Relaxed structures: ZrSiS

One point defect at a time was put into ZrSiS: S-on-Si antisite; S vacancy. The perfect cell has 24 atoms. Its lattice was held, and the atoms relaxed.

ZrSiS (P4/nmm), relaxed in r2SCAN (VASP):
{"group": "P4/nmm", "origin": 2, "cell": {"a": 3.549, "c": 8.145}, "sites": [["S", "2c", 0.25, 0.25, 0.6228], ["Si", "2a", 0.25, 0.75, 0], ["Zr", "2c", 0.25, 0.25, 0.2681]]}

A neutral S-on-Si antisite in ZrSiS (P4/nmm), 24-atom cell, relaxed in r2SCAN (VASP):
{"group": "I-4m2", "cell": {"a": 7.098, "c": 16.29}, "sites": [["S", "2a", 0, 0, 0], ["S", "8i", 0, 0.2477, 0.1872], ["S", "8i", 0, 0.2517, 0.6889], ["Si", "2b", 0, 0, 0.5], ["Si", "4f", 0, 0.5, 0.0015], ["Si", "8g", 0.2419, 0.2419, 0.5], ["Zr", "8i", 0, 0.2495, 0.3658], ["Zr", "8i", 0, 0.2531, 0.8692]]}

A neutral S-on-Si antisite in ZrSiS (P4/nmm), 24-atom cell, relaxed in PBEsol (VASP):
{"group": "I-4m2", "cell": {"a": 7.032, "c": 16.109}, "sites": [["S", "2b", 0, 0, 0.5], ["S", "8i", 0, 0.248, 0.6887], ["S", "8i", 0, 0.2519, 0.1901], ["Si", "2a", 0, 0, 0], ["Si", "4f", 0, 0.5, 0.5016], ["Si", "8g", 0.243, 0.243, 0], ["Zr", "8i", 0, 0.2492, 0.8646], ["Zr", "8i", 0, 0.2518, 0.3681]]}

A neutral S-on-Si antisite in ZrSiS (P4/nmm), 24-atom cell, relaxed in PBE (CP2K):
{"group": "I-4m2", "cell": {"a": 7.113, "c": 16.328}, "sites": [["S", "2a", 0, 0, 0], ["S", "8i", 0, 0.2477, 0.1877], ["S", "8i", 0, 0.2518, 0.6893], ["Si", "2b", 0, 0, 0.5], ["Si", "4f", 0, 0.5, 0.0016], ["Si", "8g", 0.242, 0.242, 0.5], ["Zr", "8i", 0, 0.2494, 0.3657], ["Zr", "8i", 0, 0.2527, 0.8692]]}

A neutral S vacancy in ZrSiS (P4/nmm), 24-atom cell, relaxed in r2SCAN (VASP):
{"group": "I4mm", "cell": {"a": 7.098, "c": 16.29}, "sites": [["S", "2a", 0, 0, 0.8094], ["S", "4b", 0, 0.5, 0.3118], ["S", "8c", 0.2461, 0.2461, 0.1913], ["Si", "8d", 0, 0.2485, 0.4982], ["Si", "8d", 0, 0.2502, 0], ["Zr", "2a", 0, 0, 0.1344], ["Zr", "2a", 0, 0, 0.6342], ["Zr", "4b", 0, 0.5, 0.1349], ["Zr", "8c", 0.2468, 0.2468, 0.8652]]}

A neutral S vacancy in ZrSiS (P4/nmm), 24-atom cell, relaxed in PBEsol (VASP):
{"group": "I4mm", "cell": {"a": 7.032, "c": 16.109}, "sites": [["S", "2a", 0, 0, 0.8087], ["S", "4b", 0, 0.5, 0.3107], ["S", "8c", 0.247, 0.247, 0.1922], ["Si", "8d", 0, 0.2487, 0.4981], ["Si", "8d", 0, 0.2501, 0], ["Zr", "2a", 0, 0, 0.1364], ["Zr", "2a", 0, 0, 0.6348], ["Zr", "4b", 0, 0.5, 0.1357], ["Zr", "8c", 0.2467, 0.2467, 0.864]]}

A neutral S vacancy in ZrSiS (P4/nmm), 24-atom cell, relaxed in PBE (CP2K):
{"group": "I4mm", "cell": {"a": 7.113, "c": 16.328}, "sites": [["S", "2a", 0, 0, 0.8094], ["S", "4b", 0, 0.5, 0.3114], ["S", "8c", 0.2466, 0.2466, 0.1916], ["Si", "8d", 0, 0.2485, 0.4983], ["Si", "8d", 0, 0.2501, 0.9999], ["Zr", "2a", 0, 0, 0.1348], ["Zr", "2a", 0, 0, 0.634], ["Zr", "4b", 0, 0.5, 0.1346], ["Zr", "8c", 0.247, 0.247, 0.8651]]}
